Computed properties of Ba3HfZr2As6 (C2/m)

Ba3HfZr2As6 was built from BaZrP2 (R-3m) by replacing 33.3% of the Zr by Hf in an ordered pattern, then replacing P by As.

How was it computed?
We optimised the atoms and lattice with plane-wave r2SCAN, keeping the symmetry. For comparison we relaxed it with the hybrid HSE06 and PBEsol.

Computing times, on virtual CPUs of a shared AMD EPYC server
Method | k-points | One run
r2SCAN | 5×5×4 | 2.2 min on 1 CPU
PBEsol | 5×5×4 | 98 s on 1 CPU
r2SCAN+SOC | 5×5×4 | 2.6 min on 4 CPUs
HSE06 | 5×5×4 | 3 min on 8 CPUs
HISS | 5×5×4 | 95 s on 8 CPUs
One run is the wall time to compute the 12-atom cell from scratch, at fixed geometry with those k-points, plus any analysis of its bands, orbitals and charges, which differs between methods.

HSE06 tends to make a metal's bands too wide and its moments too large, so a GGA is often nearer to measurement. The density of states is a broadened average over interpolated bands, and can be 20% or more from the value at the Fermi level itself.

Where are the atoms?
{"space_group": "C2/m (No. 12)", "abc_angstrom": [7.092, 12.288, 7.768], "angles": [90, 107.73, 90], "sites": [["As", "8j", 0.2683, 0.1655, 0.3015], ["As", "4i", 0.2354, 0, 0.699], ["Hf", "2d", 0, 0.5, 0.5], ["Zr", "4h", 0, 0.1665, 0.5], ["Ba", "2a", 0, 0, 0], ["Ba", "4g", 0, 0.3325, 0]]}

What is known of its stability?
At 0 K, PBEsol finds no imaginary vibration at the zone centre.

What does the calculation predict?
Formation energy (eV/atom): r2SCAN gives −1.321, HSE06 gives −1.269, PBEsol gives −1.112
Volume per atom (Å³): r2SCAN gives 26.87, HSE06 gives 26.69, PBEsol gives 25.73
Bulk modulus (GPa): r2SCAN gives 68, PBEsol gives 69
Density of states within 0.4 eV of E_F (states/eV per atom): r2SCAN gives 0.16, HSE06 gives 0.11, PBEsol gives 0.23

It has no band gap in r2SCAN, and the states at the Fermi level are mainly As p and Zr d. It has none in HSE06 or HISS either.